LuCuBi2 (P4/nmm)

This crystal was derived from LuCuSb2 (P4/nmm) by replacing Sb by Bi.

Method
The geometry is from r2SCAN (our DFT code, 500 eV cutoff) under symmetry constraints. Values from the hybrid HSE06 (our DFT code), PBEsol (our DFT code) and the machine-learned potential SevenNet-0 follow a separate relaxation.

Computing times, on virtual CPUs of a shared AMD EPYC server
Method | k-points | One run
r2SCAN (our DFT code) | 8×8×4 | 90 s on 1 CPU
r2SCAN (VASP) | 8×8×4 | not given
PBEsol (our DFT code) | 8×8×4 | 78 s on 1 CPU
r2SCAN+SOC (our DFT code) | 8×8×4 | 1.9 min on 2 CPUs
HSE06 (our DFT code) | 7×7×3 | 62 s on 6 CPUs
SevenNet-0 | n/a | under 1 s on 1 CPU
One run is the wall time to compute the 8-atom cell from scratch, at fixed geometry with those k-points, plus any analysis of its bands, orbitals and charges, which differs between methods.

HSE06 tends to make a metal's bands too wide and its moments too large, so a GGA is often nearer to measurement. The density of states is a broadened average over interpolated bands, and can be 20% or more from the value at the Fermi level itself.

Properties
Formation energy (eV/atom): r2SCAN gives −0.330, HSE06 gives −0.427, PBEsol gives −0.333, SevenNet-0 gives −0.307
Volume per atom (Å³): r2SCAN gives 23.87, HSE06 gives 24.06, PBEsol gives 23.14, SevenNet-0 gives 24.03
Density of states at E_F (states/eV per atom): r2SCAN gives 0.31, HSE06 gives 0.30, PBEsol gives 0.33
Highest phonon at Γ (cm⁻¹): HSE06 gives 136, PBEsol gives 143, SevenNet-0 gives 127

It has no band gap in r2SCAN, and the states at the Fermi level are mainly Bi p and Lu d. It has none in HSE06 either.

Stability
At 0 K, SevenNet-0 finds almost no stiffness against one strain.

Structure
The crystal is tetragonal (P4/nmm). Its primitive cell in fractional coordinates:
a, b, c = 4.478, 4.478, 9.522 Å; α, β, γ = 90°, 90°, 90°
Cu 0 0 0
Cu 0.5 0.5 0
Bi 0 0 0.5
Bi 0.5 0.5 0.5
Bi 0.5 0 0.8325
Bi 0 0.5 0.1675
Lu 0.5 0 0.2369
Lu 0 0.5 0.7631